MgCo2O3 (Immm)

MgCo2O3 was built from MgCu2O3 (Pmmn) by replacing Cu by Co.

Structure relaxed by r2SCAN in our DFT code. Also run on that structure: the hybrid HSE06 (our DFT code). Relaxed separately: PBEsol (our DFT code) and the machine-learned potential PET-OMat-S.

Computing times, on virtual CPUs of a shared AMD EPYC server
Method | k-points | One run
r2SCAN (our DFT code) | 8×4×11 | 2.1 min on 4 CPUs
r2SCAN (VASP) | 8×4×11 | not given
PBEsol (our DFT code) | 8×4×11 | 1.7 min on 1 CPU
r2SCAN (our DFT code, second run) | 8×4×11 | 1.9 min on 1 CPU
HSE06 (our DFT code) | 8×4×10 | 3.4 min on 12 CPUs
HSE06 (VASP) | 5×2×6 | not given
PET-OMat-S | n/a | under 1 s on 1 CPU
PBEsol+DMFT (w2dynamics) | 12×12×12 | not given
One run is the wall time to compute the 12-atom cell from scratch, at fixed geometry with those k-points, plus any analysis of its bands, orbitals and charges, which differs between methods. DMFT's k-points and times are for primitive cells, which can have fewer atoms, and one run covers its bands and all the iterations of its loop.

The density of states is a broadened average over interpolated bands, and can be 20% or more from the value at the Fermi level itself. Bulk MgCo2O3 was computed with parallel spins. At its relaxed geometry under PBEsol, the lower of two antiparallel starts ends about 125 meV per magnetic atom lower, so the moment, gap and stability given are not the ground state's.

The crystal is orthorhombic (Immm). Its 12-atom cell in fractional coordinates:
a, b, c = 4.197, 8.939, 3.032 Å; α, β, γ = 90°, 90°, 90°
O 0 0.5 0.75
O 0.5 0 0.25
O 0 0.8375 0.75
O 0.5 0.6625 0.25
O 0 0.1625 0.75
O 0.5 0.3375 0.25
Mg 0 0 0.25
Mg 0.5 0.5 0.75
Co 0 0.3301 0.25
Co 0.5 0.1699 0.75
Co 0 0.6699 0.25
Co 0.5 0.8301 0.75

Band gap (eV): r2SCAN gives 0.59, HSE06 gives 3.22, PBEsol gives 0.00
Formation energy (eV/atom): r2SCAN gives −1.683, PBEsol gives −1.274
Spin moment per atom (μB): r2SCAN gives 1.00, HSE06 gives 1.00, PBEsol gives 1.00
Volume per atom (Å³): r2SCAN gives 9.48, PBEsol gives 9.18, PET-OMat-S gives 9.79
Bulk modulus (GPa): PET-OMat-S gives 154
Density of states within 0.4 eV of E_F (states/eV per atom): PBEsol gives 0.91

In r2SCAN the valence edge is mainly Co d; the conduction edge is mainly Co d. In VASP, r2SCAN gives a band gap of 0.00 eV. Dynamical mean-field theory (PBEsol+DMFT in w2dynamics; U = 8.1 eV and J = 0.88 eV on Co d; a static U of 8 eV on O p) describes the paramagnet at 600 K. Such results depend on U and J, and a gap is typically 0.6 eV off. The paramagnet is an insulator, whose states are 89% Co d just below the gap and 67% just above. It has a gap of about 3.8 eV and unscreened d moments of up to 2.9 μB.

At 0 K, PET-OMat-S finds no imaginary vibration in a supercell of 48 atoms.